Relaxed structures: O

In pure O, every O atom was replaced by S or Se. Each began in the structure of O, and the atoms and the lattice relaxed within its symmetry.

O (R-3m), spin-polarized, unstable to distortion according to a learned potential, relaxed in r2SCAN+D3(BJ) (VASP) (doubtful):
{"group": "R-3m", "cell": {"a": 3.319, "c": 10.919}, "sites": [["O", "6c", 0, 0, 0.056]]}

O (R-3m), spin-polarized, unstable to distortion according to a learned potential, relaxed in rev-vdW-DF2 (VASP):
{"group": "R-3m", "cell": {"a": 3.343, "c": 11.091}, "sites": [["O", "6c", 0, 0, 0.0557]]}

O (R-3m), spin-polarized, unstable to distortion according to a learned potential, relaxed in PBEsol+D3 (GPAW):
{"group": "R-3m", "cell": {"a": 3.503, "c": 11.066}, "sites": [["O", "6c", 0, 0, 0.0548]]}

S (R-3m), unstable to distortion according to a learned potential, relaxed in r2SCAN+D3(BJ) (VASP):
{"group": "R-3m", "cell": {"a": 3.173, "c": 14.76}, "sites": [["S", "6c", 0, 0, 0.0634]]}

S (R-3m), unstable to distortion according to a learned potential, relaxed in rev-vdW-DF2 (VASP):
{"group": "R-3m", "cell": {"a": 3.168, "c": 14.642}, "sites": [["S", "6c", 0, 0, 0.0645]]}

S (R-3m), unstable to distortion according to a learned potential, relaxed in PBEsol+D3 (GPAW):
{"group": "R-3m", "cell": {"a": 3.109, "c": 14.396}, "sites": [["S", "6c", 0, 0, 0.0656]]}

Se (R-3m), unstable to distortion according to a learned potential, relaxed in r2SCAN+D3(BJ) (VASP):
{"group": "R-3m", "cell": {"a": 3.419, "c": 15.258}, "sites": [["Se", "6c", 0, 0, 0.0707]]}

Se (R-3m), unstable to distortion according to a learned potential, relaxed in rev-vdW-DF2 (VASP):
{"group": "R-3m", "cell": {"a": 3.422, "c": 15.107}, "sites": [["Se", "6c", 0, 0, 0.0726]]}

Se (R-3m), unstable to distortion according to a learned potential, relaxed in PBEsol+D3 (GPAW):
{"group": "R-3m", "cell": {"a": 3.35, "c": 14.684}, "sites": [["Se", "6c", 0, 0, 0.0741]]}
